Relaxed structures: Ag2CuSn

In Ag2CuSn, every Cu atom was replaced by Ni or Au. Each began in the structure of Ag2CuSn, and the atoms and the lattice relaxed within its symmetry.

Ag2AuSn (Pmm2), relaxed in PBEsol (VASP):
{"group": "Pmm2", "cell": {"a": 4.797, "b": 5.975, "c": 5.093}, "sites": [["Ag", "1b", 0, 0.5, 0.324], ["Ag", "1c", 0.5, 0, 0.6813], ["Ag", "2g", 0, 0.2512, 0.831], ["Au", "2h", 0.5, 0.2491, 0.1676], ["Sn", "1a", 0, 0, 0.3269], ["Sn", "1d", 0.5, 0.5, 0.6707]]}

Ag2AuSn (Pmm2), held on the lattice of Ag2CuSn, relaxed in PBEsol (VASP):
{"group": "Pmm2", "cell": {"a": 4.616, "b": 5.856, "c": 4.977}, "sites": [["Ag", "1b", 0, 0.5, 0.327], ["Ag", "1c", 0.5, 0, 0.6777], ["Ag", "2g", 0, 0.2511, 0.8308], ["Au", "2h", 0.5, 0.2492, 0.167], ["Sn", "1a", 0, 0, 0.329], ["Sn", "1d", 0.5, 0.5, 0.6706]]}
